Relaxed structures: NbWMo2Se8

Biaxial strain was applied to NbWMo2Se8 in the (010) plane. Positive strain is tensile. Indices refer to the conventional cell of the ordered crystal (Imm2). On the hexagonal axes of the simpler crystal in which Nb and W aren't told apart, (010) is of the type {0001}. The atoms and the rest of the lattice relaxed, so that the only stress is the imposed one.

NbWMo2Se8 (Imm2), -1.5% biaxial strain in the (010) plane, relaxed in PBE+D3(BJ) (VASP):
{"group": "Imm2", "cell": {"a": 3.268, "b": 25.383, "c": 5.659}, "sites": [["Mo", "4d", 0, 0.25, 0.6666], ["Nb", "2b", 0, 0.5, 0.3251], ["Se", "4d", 0, 0.0688, 0.6641], ["Se", "4d", 0, 0.1839, 0.3332], ["Se", "4d", 0, 0.3161, 0.3334], ["Se", "4d", 0, 0.4339, 0.6693], ["W", "2a", 0, 0, 0.3416]]}

NbWMo2Se8 (Imm2), -0.75% biaxial strain in the (010) plane, relaxed in PBE+D3(BJ) (VASP):
{"group": "Imm2", "cell": {"a": 3.293, "b": 25.307, "c": 5.702}, "sites": [["Mo", "4d", 0, 0.25, 0.3335], ["Nb", "2b", 0, 0.5, 0.675], ["Se", "4d", 0, 0.0686, 0.3359], ["Se", "4d", 0, 0.184, 0.6669], ["Se", "4d", 0, 0.3159, 0.6668], ["Se", "4d", 0, 0.4341, 0.3304], ["W", "2a", 0, 0, 0.6582]]}

NbWMo2Se8 (Imm2), +0.75% biaxial strain in the (010) plane, relaxed in PBE+D3(BJ) (VASP):
{"group": "Imm2", "cell": {"a": 3.343, "b": 25.162, "c": 5.788}, "sites": [["Mo", "4d", 0, 0.25, 0.6665], ["Nb", "2b", 0, 0.5, 0.3254], ["Se", "4d", 0, 0.0682, 0.6638], ["Se", "4d", 0, 0.1844, 0.3331], ["Se", "4d", 0, 0.3156, 0.3332], ["Se", "4d", 0, 0.4344, 0.67], ["W", "2a", 0, 0, 0.3413]]}

NbWMo2Se8 (Imm2), +1.5% biaxial strain in the (010) plane, relaxed in PBE+D3(BJ) (VASP):
{"group": "Imm2", "cell": {"a": 3.367, "b": 25.083, "c": 5.831}, "sites": [["Mo", "4d", 0, 0.25, 0.3335], ["Nb", "2b", 0, 0.5, 0.6743], ["Se", "4d", 0, 0.0679, 0.3363], ["Se", "4d", 0, 0.1845, 0.6669], ["Se", "4d", 0, 0.3155, 0.6669], ["Se", "4d", 0, 0.4345, 0.3297], ["W", "2a", 0, 0, 0.659]]}

NbWMo2Se8 (Imm2), +1.5% biaxial strain in the (010) plane, other dimensions held, relaxed in PBE+D3(BJ) (VASP):
{"group": "Imm2", "cell": {"a": 3.367, "b": 25.234, "c": 5.831}, "sites": [["Mo", "4d", 0, 0.25, 0.3335], ["Nb", "2b", 0, 0.5, 0.6745], ["Se", "4d", 0, 0.0676, 0.3363], ["Se", "4d", 0, 0.1848, 0.6669], ["Se", "4d", 0, 0.3151, 0.6669], ["Se", "4d", 0, 0.4348, 0.3297], ["W", "2a", 0, 0, 0.6588]]}
